Relaxed structures: GeVCSn

In GeVCSn, every Ge atom was replaced by Ti, Zr, Ta or Pb. Each began in the structure of GeVCSn, and the atoms and the lattice relaxed within its symmetry.

TaVCSn (Pmm2), held on the lattice of GeVCSn, relaxed in PBE:
{"group": "Pmm2", "cell": {"a": 3.349, "b": 3.773, "c": 6.04}, "sites": [["C", "1d", 0.5, 0.5, 0.4758], ["Sn", "1c", 0.5, 0, 0.6553], ["Ta", "1a", 0, 0, 0.0392], ["V", "1b", 0, 0.5, 0.3297]]}
